Relaxed structures: Ba2CaOsO6

In Ba2CaOsO6, every Ca atom was replaced by Zn or Cd. Each began in the structure of Ba2CaOsO6, and the atoms and the lattice relaxed within its symmetry.

Ba2CaOsO6 (Fm-3m), spin-polarized, relaxed in rev-vdW-DF2 (VASP):
{"group": "Fm-3m", "cell": {"a": 8.375}, "sites": [["Ba", "8c", 0.25, 0.25, 0.25], ["Ca", "4b", 0, 0, 0.5], ["O", "24e", 0, 0, 0.2311], ["Os", "4a", 0, 0, 0]]}

Ba2ZnOsO6 (Fm-3m), spin-polarized, relaxed in PBE (Quantum ESPRESSO):
{"group": "Fm-3m", "cell": {"a": 8.18}, "sites": [["Ba", "8c", 0.25, 0.25, 0.25], ["O", "24e", 0, 0, 0.2381], ["Os", "4a", 0, 0, 0], ["Zn", "4b", 0, 0, 0.5]]}

Ba2ZnOsO6 (Fm-3m), spin-polarized, relaxed in rev-vdW-DF2 (VASP):
{"group": "Fm-3m", "cell": {"a": 8.113}, "sites": [["Ba", "8c", 0.25, 0.25, 0.25], ["O", "24e", 0, 0, 0.2401], ["Os", "4a", 0, 0, 0], ["Zn", "4b", 0, 0, 0.5]]}

Ba2CdOsO6 (Fm-3m), spin-polarized, relaxed in PBE (Quantum ESPRESSO) (doubtful):
{"group": "Fm-3m", "cell": {"a": 8.423}, "sites": [["Ba", "8c", 0.25, 0.25, 0.25], ["Cd", "4b", 0, 0, 0.5], ["O", "24e", 0, 0, 0.2299], ["Os", "4a", 0, 0, 0]]}

Ba2CdOsO6 (Fm-3m), spin-polarized, relaxed in rev-vdW-DF2 (VASP):
{"group": "Fm-3m", "cell": {"a": 8.359}, "sites": [["Ba", "8c", 0.25, 0.25, 0.25], ["Cd", "4b", 0, 0, 0.5], ["O", "24e", 0, 0, 0.2316], ["Os", "4a", 0, 0, 0]]}
